Tetragonal Na3SeO4F from first principles

Na3SeO4F was modelled from K3SeO4F (I4/mcm) by replacing K by Na.

VASP relaxed the cell in r2SCAN, with PBE PAW potentials (O, F, Na_pv, Se), a 520 eV cutoff, Gaussian smearing of 0.02 eV. That geometry also served for the hybrid HSE06@PBE (GPAW). A copy was also relaxed with PBEsol (GPAW) and the machine-learned potential SevenNet-l3i5.

Computing times, on virtual CPUs of a shared Intel Xeon server
Method | k-points | One run
r2SCAN (VASP) | 4×4×4 | not given
PBEsol (GPAW) | 4×4×4 | 3.3 min on 4 CPUs
LAK (VASP) | 4×4×4 | not given
HSE06@PBE (GPAW) | 2×2×2 | 2.4 min on 4 CPUs
SevenNet-l3i5 | n/a | 1.1 s on 1 CPU
One run is the wall time to compute the 18-atom cell from scratch, at fixed geometry with those k-points, plus any analysis of its bands, orbitals and charges, which differs between methods.

A machine-learned potential finds that this structure, once disturbed, distorts and gains at least 54 meV per atom.

data_Na3SeO4F
_symmetry_space_group_name_H-M 'I4/mcm'
_symmetry_Int_Tables_number 140
_cell_length_a 6.469
_cell_length_b 6.469
_cell_length_c 10.896
_cell_angle_alpha 90
_cell_angle_beta 90
_cell_angle_gamma 90
loop_
_atom_site_label
_atom_site_fract_x
_atom_site_fract_y
_atom_site_fract_z
O1 0.3576 0.1424 0.1571
F1 0 0 0
Na1 0 0 0.25
Na2 0.1909 0.3091 0
Se1 0 0.5 0.25

Property | Method and value
Band gap (eV) | r2SCAN gives 4.38, HSE06@PBE gives 5.65, PBEsol gives 3.53
Formation energy (eV/atom) | r2SCAN gives −1.770, PBEsol gives −1.607, SevenNet-l3i5 gives −1.600
Volume per atom (Å³) | r2SCAN gives 12.66, PBEsol gives 12.93, SevenNet-l3i5 gives 13.70
Bulk modulus (GPa) | SevenNet-l3i5 gives 29
Harmonic-mean electron mass (m_e) | r2SCAN gives 0.617, PBEsol gives 0.582

In r2SCAN the gap is indirect; the valence edge is mainly O p; the conduction edge is mainly O p and O s.

At 0 K, SevenNet-l3i5 finds it unstable, with imaginary vibration at the zone centre (down to 99i cm⁻¹).